Relaxed structures: CuAlPt2F12

In CuAlPt2F12, every Cu atom was replaced by Ag or Au. Each began in the structure of CuAlPt2F12, and the atoms and the lattice relaxed within its symmetry.

CuAlPt2F12 (P-1), relaxed in PBEsol (VASP):
{"group": "P-1", "cell": {"a": 5.021, "b": 5.331, "c": 8.811, "alpha": 74.3, "beta": 89.86, "gamma": 62.17}, "sites": [["Al", "1c", 0, 0.5, 0], ["Cu", "1h", 0.5, 0.5, 0.5], ["F", "2i", 0.0124, 0.7381, 0.111], ["F", "2i", 0.0519, 0.7327, 0.8225], ["F", "2i", 0.0578, 0.757, 0.4224], ["F", "2i", 0.4139, 0.2701, 0.0462], ["F", "2i", 0.4384, 0.2453, 0.6966], ["F", "2i", 0.4982, 0.7446, 0.6366], ["Pt", "2i", 0.2536, 0.9925, 0.7631]]}

CuAlPt2F12 (P-1), relaxed in optB88-vdW (CP2K):
{"group": "P-1", "cell": {"a": 4.909, "b": 5.37, "c": 8.674, "alpha": 74.84, "beta": 89.64, "gamma": 63.0}, "sites": [["Al", "1c", 0, 0.5, 0], ["Cu", "1h", 0.5, 0.5, 0.5], ["F", "2i", 0.0332, 0.7375, 0.1091], ["F", "2i", 0.0405, 0.7617, 0.4324], ["F", "2i", 0.0438, 0.7272, 0.8138], ["F", "2i", 0.4213, 0.2716, 0.0354], ["F", "2i", 0.4553, 0.2407, 0.7079], ["F", "2i", 0.4767, 0.2566, 0.3631], ["Pt", "2i", 0.2561, 0.9904, 0.7641]]}

AgAlPt2F12 (P-1), relaxed in PBEsol (VASP):
{"group": "P-1", "cell": {"a": 4.971, "b": 5.316, "c": 9.433, "alpha": 74.88, "beta": 88.36, "gamma": 62.55}, "sites": [["Ag", "1h", 0.5, 0.5, 0.5], ["Al", "1c", 0, 0.5, 0], ["F", "2i", 0.0071, 0.7452, 0.102], ["F", "2i", 0.0131, 0.7805, 0.3917], ["F", "2i", 0.0643, 0.725, 0.8345], ["F", "2i", 0.4135, 0.273, 0.0406], ["F", "2i", 0.4627, 0.2283, 0.7268], ["F", "2i", 0.4719, 0.2629, 0.3344], ["Pt", "2i", 0.2714, 0.9821, 0.7822]]}

AuAlPt2F12 (P-1), relaxed in PBEsol (VASP):
{"group": "P-1", "cell": {"a": 4.963, "b": 5.302, "c": 9.505, "alpha": 74.31, "beta": 87.99, "gamma": 62.94}, "sites": [["Al", "1c", 0, 0.5, 0], ["Au", "1h", 0.5, 0.5, 0.5], ["F", "2i", 0.0065, 0.7437, 0.1013], ["F", "2i", 0.0169, 0.77, 0.3905], ["F", "2i", 0.0657, 0.7274, 0.8345], ["F", "2i", 0.4108, 0.2735, 0.0413], ["F", "2i", 0.466, 0.2373, 0.7257], ["F", "2i", 0.4751, 0.2535, 0.3376], ["Pt", "2i", 0.2726, 0.9869, 0.7819]]}

AuAlPt2F12 (P-1), relaxed in optB88-vdW (CP2K):
{"group": "P-1", "cell": {"a": 4.835, "b": 5.316, "c": 9.426, "alpha": 74.69, "beta": 86.23, "gamma": 63.48}, "sites": [["Al", "1c", 0, 0.5, 0], ["Au", "1h", 0.5, 0.5, 0.5], ["F", "2i", 0.0211, 0.7433, 0.1002], ["F", "2i", 0.0261, 0.2214, 0.6031], ["F", "2i", 0.0678, 0.7217, 0.8277], ["F", "2i", 0.4186, 0.2742, 0.0321], ["F", "2i", 0.4286, 0.2625, 0.3353], ["F", "2i", 0.4996, 0.2287, 0.7365], ["Pt", "2i", 0.2886, 0.9825, 0.7828]]}
